Computed properties of Ga2B2P3Sb (P3m1)

Ga2B2P3Sb was derived from Ga2Al2P3Sb (P3m1; itself made from AlP by substitution) by replacing Al by B.

How was it computed?
VASP relaxed the cell in r2SCAN, with PBE PAW potentials (B, P, Ga_d, Sb), a 520 eV cutoff, Gaussian smearing of 0.1 eV. A copy was also relaxed with PBEsol (VASP).

Computing times, on virtual CPUs of a shared Intel Xeon server
Method | k-points | One run
r2SCAN (VASP) | 11×11×3 | 3.9 min on 1 CPU
PBEsol (VASP) | 11×11×3 | 85 s on 1 CPU
revTPSS (VASP) | 11×11×3 | 5.7 min on 1 CPU
HSE06 (VASP) | 12×12×4 | 41 min on 16 CPUs
RPA@r2SCAN (VASP) | n/a | 1.8 h on 16 CPUs
One run is the wall time to compute the 8-atom cell from scratch, at fixed geometry with those k-points, plus any analysis of its bands, orbitals and charges, which differs between methods. HSE06 (VASP) takes its exact exchange from every second k-point along each axis. The RPA's time for a cell covers about twenty starts of its program, on the primitive cell and several k-meshes, which count as one run.

An atom moved by 1.1 Å as the cell relaxed, so its bonds may not be those that it was built with. The cell's proportions changed by 38% as it relaxed. A machine-learned potential finds that this structure, once disturbed, distorts and gains at least 15 meV per atom. The formation energy's elemental references include orthorhombic P. The density of states is a broadened average over interpolated bands, and can be 20% or more from the value at the Fermi level itself.

What does the calculation predict?
Property | r2SCAN | PBEsol
Formation energy (eV/atom) | −0.036 | −0.021
Volume per atom (Å³) | 17.77 | 17.03
Density of states within 0.4 eV of E_F (states/eV per atom) | 0.19 | 0.21

It has no band gap in r2SCAN, and the states at the Fermi level are mainly Ga p, P p and Sb p. It has none in HSE06 either.

What is known of its stability?
At 0 K, the machine-learned potential MACE-MPA-0 finds it unstable, with imaginary vibration in a supercell of 32 atoms (down to 54i cm⁻¹). The RPA's numerical error is about 5 meV per atom in a crystal with a clear gap and 15 in one without, or at times three times that, so it doesn't resolve smaller differences. In RPA@r2SCAN (VASP), at the r2SCAN geometry, this crystal's formation energy from the elements is −0.045 eV/atom.

Where are the atoms?
The crystal is trigonal (P3m1). Its primitive cell in extended XYZ format, in Å:
8
Lattice="3.2834 0 0 -1.6417 2.8435 0 0 0 15.2246" pbc="T T T"
B 0 0 2.964
B 0 0 12.065
P 1.642 0.948 2.372
P 1.642 0.948 11.423
P 0 0 14.036
Ga 1.642 0.948 0.035
Ga 1.642 0.948 8.888
Sb 0 0 5.309